Orthorhombic ScNbPb2F6 from first principles

ScNbPb2F6 was built from ScNbSn2F6 (Amm2; itself made from ZrCoH3 by substitution) by replacing Sn by Pb.

How was it computed?
We optimised the atoms and lattice with plane-wave rVV10 in the DFT code, keeping the symmetry. For comparison we relaxed it with r2SCAN+rVV10.

Computing times, on virtual CPUs of a shared Intel Xeon (Granite Rapids) server
Method | k-points | One run
rVV10 | 5×11×11 | 2.9 min on 2 CPUs
r2SCAN+rVV10 | 5×11×11 | 2.6 min on 2 CPUs
HSE06 | 3×6×6 | 4.2 min on 8 CPUs
One run is the wall time to compute the 10-atom cell from scratch, at fixed geometry with those k-points, plus any analysis of its bands, orbitals and charges, which differs between methods.

An atom moved by 1.5 Å as the cell relaxed, so its bonds may not be those that it was built with. The cell's proportions changed by 34% as it relaxed. A machine-learned potential finds that this structure, once disturbed, distorts and gains at least 92 meV per atom. The density of states is a broadened average over interpolated bands, and can be 20% or more from the value at the Fermi level itself. The geometry comes from the rVV10 functional, which tends to make lattice constants too large, by up to about 3%.

Where are the atoms?
Orthorhombic, Amm2 (No. 38), with a = 7.305 Å, b = 3.022 Å, c = 14.966 Å
F 2b (1/2, 0, 0.6876), 4c (0.160, 0, 0.1735), 4c (0.273, 0, 0.8042), 2a (0, 0, 0.3349)
Sc 2a (0, 0, 0.7382)
Nb 2b (1/2, 0, 0.2937)
Pb 2b (1/2, 0, 0.9850), 2a (0, 0, 0.0051)

What does the calculation predict?
Method | Formation energy (eV/atom) | Volume per atom (Å³) | Density of states at E_F (states/eV per atom)
rVV10 | −2.453 | 16.52 | 0.48
r2SCAN+rVV10 | −2.589 | 15.78 | 0.37

It has no band gap in rVV10. With 7×15×15 k-points in place of 5×11×11, rVV10 gives a density of states at E_F of 0.53 states/eV per atom.